Trigonal BaMoWO6 from first principles

BaMoWO6 was modelled from BaW2O6 (C2/m) by replacing 50% of the W by Mo in an ordered pattern, then rearranging the Mo and W atoms into a pattern of space group P-31c.

Method
The geometry is from r2SCAN (VASP, 520 eV cutoff) under symmetry constraints. Values from PBEsol (VASP) follow a separate relaxation.

Computing times, on virtual CPUs of a shared AMD EPYC server
Method | k-points | One run
r2SCAN (VASP) | 7×7×3 | not given
r2SCAN (GPAW) | 7×7×3 | 84 min on 8 CPUs
PBEsol (VASP) | 7×7×3 | not given
MVS (VASP) | 7×7×3 | not given
HSE06 (VASP) | 4×4×2 | not given
PBEsol+DMFT (w2dynamics) | 8×8×4 | not given
One run is the wall time to compute the 18-atom cell from scratch, at fixed geometry with those k-points, plus any analysis of its bands, orbitals and charges, which differs between methods. DMFT's k-points and times are for primitive cells, which can have fewer atoms, and one run covers its bands and all the iterations of its loop.

r2SCAN tends to overstate a metal's moments. r2SCAN often misses the gap of magnetic compounds like this one. The density of states is a broadened average over interpolated bands, and can be 20% or more from the value at the Fermi level itself. Bulk BaMoWO6 (P-31c order) was computed with parallel spins. At its relaxed geometry under PBEsol, one antiparallel start ends within 15 meV per magnetic atom, so the true order is left open.

Structure
The crystal is trigonal (P-31c). Its primitive cell in extended XYZ format, in Å:
18
Lattice="2.6832 -4.648 0.0402 2.6832 4.648 0.0402 -0.1675 0 11.1757" pbc="T T T"
O 2.057 0.09 3.914
O 1.973 -0.013 9.502
O 3.225 0.09 1.754
O 3.142 -0.013 7.342
O 1.077 1.845 1.722
O 3.587 -2.752 7.349
O 1.612 2.829 3.908
O 4.122 -1.768 9.534
O 4.206 1.845 3.946
O 1.528 -2.752 9.495
O 3.671 2.829 1.761
O 0.993 -1.768 7.31
Ba 2.683 -4.609 0.04
Ba 2.599 -4.609 5.628
Mo 2.641 -1.511 2.834
Mo 2.558 1.588 8.422
W 2.558 -1.511 8.422
W 2.641 1.588 2.834

Stability
At 0 K, the machine-learned potential SevenNet-l3i5 finds it unstable against strain.

Properties
Method | Formation energy (eV/atom) | Spin moment per atom (μB) | Volume per atom (Å³) | Density of states within 0.4 eV of E_F (states/eV per atom)
r2SCAN | −2.504 | 0.22 | 15.49 | 0.27
PBEsol | −2.344 | 0.22 | 15.19 | 0.39

It has no band gap in r2SCAN, and the states at the Fermi level are mainly Mo d. Dynamical mean-field theory (PBEsol+DMFT in w2dynamics; U = 3.7 eV and J = 0.53 eV on Mo d; a static U of 8 eV on O p) describes the paramagnet at 600 K. Such results depend on U and J, and some true Mott insulators stay metals. The paramagnet is a bad metal, in which d electrons of Mo scatter too strongly to form quasiparticles, so it has no mass enhancement. It has unscreened d moments of up to 1.7 μB.